Relaxed structures: Ba2Ru3O8

Biaxial strain was applied to Ba2Ru3O8 in the (001) plane. Positive strain is tensile. Indices refer to the conventional cell of the ordered crystal (C2/m). The atoms and the rest of the lattice relaxed, so that the only stress is the imposed one.

Ba2Ru3O8 (C2/m), relaxed in PBEsol (GPAW):
{"group": "C2/m", "cell": {"a": 11.736, "b": 6.327, "c": 5.431, "beta": 110.4}, "sites": [["Ba", "4i", 0.2161, 0.5, 0.1774], ["O", "4i", 0.0885, 0, 0.3971], ["O", "4i", 0.0991, 0.5, 0.4969], ["O", "8j", 0.0883, 0.2118, 0.8728], ["Ru", "2a", 0, 0, 0], ["Ru", "4h", 0, 0.2547, 0.5]]}

Ba2Ru3O8 (C2/m), -1.2% biaxial strain in the (001) plane, relaxed in r2SCAN (VASP):
{"group": "C2/m", "cell": {"a": 11.705, "b": 6.275, "c": 5.512, "beta": 110.01}, "sites": [["Ba", "4i", 0.2151, 0.5, 0.1791], ["O", "4i", 0.0919, 0, 0.395], ["O", "4i", 0.1008, 0.5, 0.4983], ["O", "8j", 0.0876, 0.2137, 0.8691], ["Ru", "2a", 0, 0, 0], ["Ru", "4h", 0, 0.2534, 0.5]]}

Ba2Ru3O8 (C2/m), -1.2% biaxial strain in the (001) plane, relaxed in PBEsol (GPAW):
{"group": "C2/m", "cell": {"a": 11.595, "b": 6.251, "c": 5.491, "beta": 109.98}, "sites": [["Ba", "4i", 0.2153, 0.5, 0.1784], ["O", "4i", 0.0907, 0, 0.3932], ["O", "4i", 0.0998, 0.5, 0.4964], ["O", "8j", 0.088, 0.2134, 0.869], ["Ru", "2a", 0, 0, 0], ["Ru", "4h", 0, 0.2527, 0.5]]}

Ba2Ru3O8 (C2/m), -2.4% biaxial strain in the (001) plane, relaxed in r2SCAN (VASP):
{"group": "C2/m", "cell": {"a": 11.562, "b": 6.199, "c": 5.573, "beta": 109.58}, "sites": [["Ba", "4i", 0.2141, 0.5, 0.1797], ["O", "4i", 0.0943, 0, 0.3913], ["O", "4i", 0.1014, 0.5, 0.4979], ["O", "8j", 0.0873, 0.2155, 0.8657], ["Ru", "2a", 0, 0, 0], ["Ru", "4h", 0, 0.2509, 0.5]]}

Ba2Ru3O8 (C2/m), -2.4% biaxial strain in the (001) plane, relaxed in PBEsol (GPAW):
{"group": "C2/m", "cell": {"a": 11.454, "b": 6.175, "c": 5.553, "beta": 109.59}, "sites": [["Ba", "4i", 0.2143, 0.5, 0.179], ["O", "4i", 0.0933, 0, 0.3895], ["O", "4i", 0.1004, 0.5, 0.4962], ["O", "8j", 0.0876, 0.2151, 0.8656], ["Ru", "2a", 0, 0, 0], ["Ru", "4h", 0, 0.2503, 0.5]]}

Ba2Ru3O8 (C2/m), -3.6% biaxial strain in the (001) plane, relaxed in r2SCAN (VASP):
{"group": "C2/m", "cell": {"a": 11.42, "b": 6.123, "c": 5.641, "beta": 109.18}, "sites": [["Ba", "4i", 0.2127, 0.5, 0.1798], ["O", "4i", 0.0973, 0, 0.3875], ["O", "4i", 0.1016, 0.5, 0.4975], ["O", "8j", 0.0869, 0.2173, 0.8627], ["Ru", "2a", 0, 0, 0], ["Ru", "4h", 0, 0.2474, 0.5]]}

Ba2Ru3O8 (C2/m), -3.6% biaxial strain in the (001) plane, relaxed in PBEsol (GPAW):
{"group": "C2/m", "cell": {"a": 11.313, "b": 6.099, "c": 5.621, "beta": 109.25}, "sites": [["Ba", "4i", 0.2129, 0.5, 0.1791], ["O", "4i", 0.0965, 0, 0.3855], ["O", "4i", 0.1009, 0.5, 0.496], ["O", "8j", 0.0871, 0.2168, 0.8624], ["Ru", "2a", 0, 0, 0], ["Ru", "4h", 0, 0.2469, 0.5]]}

Ba2Ru3O8 (C2/m), -3.6% biaxial strain in the (001) plane, other dimensions held, relaxed in r2SCAN (VASP):
{"group": "C2/m", "cell": {"a": 11.42, "b": 6.123, "c": 5.429, "beta": 109.8}, "sites": [["Ba", "4i", 0.2145, 0.5, 0.1802], ["O", "4i", 0.096, 0, 0.3931], ["O", "4i", 0.1046, 0.5, 0.5054], ["O", "8j", 0.0895, 0.2158, 0.8707], ["Ru", "2a", 0, 0, 0], ["Ru", "4h", 0, 0.2518, 0.5]]}

Ba2Ru3O8 (C2/m), -3.6% biaxial strain in the (001) plane, other dimensions held, relaxed in PBEsol (GPAW):
{"group": "C2/m", "cell": {"a": 11.313, "b": 6.099, "c": 5.407, "beta": 109.71}, "sites": [["Ba", "4i", 0.2147, 0.5, 0.1797], ["O", "4i", 0.0952, 0, 0.3912], ["O", "4i", 0.1037, 0.5, 0.5041], ["O", "8j", 0.0896, 0.2155, 0.8702], ["Ru", "2a", 0, 0, 0], ["Ru", "4h", 0, 0.2511, 0.5]]}
